Computed properties of RuCuAl4 (C2/m)

The starting structure is that of RuAl2 (I4/mmm), with half of the Ru replaced by Cu in one ordered arrangement.

How was it computed?
The geometry is from r2SCAN (VASP, 500 eV cutoff) under symmetry constraints. Values from PBEsol (VASP) follow a separate relaxation.

Computing times, on virtual CPUs of a shared AMD EPYC server
Method | k-points | One run
r2SCAN (VASP) | 12×12×6 | not given
r2SCAN (GPAW) | 12×12×6 | 5.9 min on 8 CPUs
PBEsol (VASP) | 12×12×6 | not given
MS-B86bl (VASP) | 12×12×6 | not given
revTPSS (VASP) | 12×12×6 | not given
HSE06 (VASP) | 10×10×6 | not given
PBEsol+DMFT (w2dynamics) | 12×12×6 | not given
One run is the wall time to compute the 6-atom cell from scratch, at fixed geometry with those k-points, plus any analysis of its bands, orbitals and charges, which differs between methods. HSE06 (VASP) takes its exact exchange from every second k-point along each axis. DMFT's k-points and times are for primitive cells, which can have fewer atoms, and one run covers its bands and all the iterations of its loop.

A machine-learned potential finds that this structure, once disturbed, distorts and gains at least 10 meV per atom. The density of states is a broadened average over interpolated bands, and can be 20% or more from the value at the Fermi level itself.

What does the calculation predict?
Method | Formation energy (eV/atom) | Volume per atom (Å³) | Density of states at E_F (states/eV per atom)
r2SCAN | −0.408 | 13.81 | 0.20
PBEsol | −0.362 | 13.85 | 0.22

It has no band gap in r2SCAN. It has none in HSE06 either. The machine-learned potential MACE-MPA-0 has no result, as it relaxes the parent to another structure. Dynamical mean-field theory (PBEsol+DMFT in w2dynamics; U = 4.7 eV and J = 0.62 eV on Ru d) describes the paramagnet at 600 K. Such results depend on U and J. The paramagnet is a Fermi liquid. It has a mass enhancement of 1.1 and no large unscreened d moment.

Where are the atoms?
The crystal is monoclinic (C2/m). Its primitive cell in extended XYZ format, in Å:
6
Lattice="4.4424 -1.5852 0.0146 4.4424 1.5852 0.0146 -2.2265 0 5.8769" pbc="T T T"
Al 5.156 0 1.952
Al 2.689 0 1.005
Al 3.97 0 4.901
Al 1.502 0 3.954
Cu 0 0 0
Ru -1.113 0 2.938